Relaxed structures: CdSn2Zn3O6

In CdSn2Zn3O6 at 6 GPa, every Cd atom was replaced by Mg or Cu. Each began in the structure of CdSn2Zn3O6, and the atoms and the lattice relaxed at 6 GPa within its symmetry.

MgSn2Zn3O6 (Pmm2), at 6 GPa, relaxed in PBE+D3(BJ) (VASP):
{"group": "Pmm2", "cell": {"a": 3.035, "b": 15.15, "c": 3.087}, "sites": [["Mg", "1b", 0, 0.5, 0.6718], ["O", "1a", 0, 0, 0.1658], ["O", "1d", 0.5, 0.5, 0.1712], ["O", "2g", 0, 0.2665, 0.1664], ["O", "2h", 0.5, 0.1418, 0.6659], ["Sn", "2h", 0.5, 0.3109, 0.6648], ["Zn", "1c", 0.5, 0, 0.6657], ["Zn", "2g", 0, 0.135, 0.1657]]}

CuSn2Zn3O6 (Pmm2), at 6 GPa, relaxed in PBE+D3(BJ) (VASP):
{"group": "Pmm2", "cell": {"a": 3.208, "b": 10.603, "c": 4.386}, "sites": [["Cu", "1b", 0, 0.5, 0.4183], ["O", "1a", 0, 0, 0.086], ["O", "1d", 0.5, 0.5, 0.1193], ["O", "2g", 0, 0.285, 0.0449], ["O", "2h", 0.5, 0.1598, 0.5916], ["Sn", "2h", 0.5, 0.3499, 0.7982], ["Zn", "1c", 0.5, 0, 0.8322], ["Zn", "2g", 0, 0.1509, 0.3374]]}
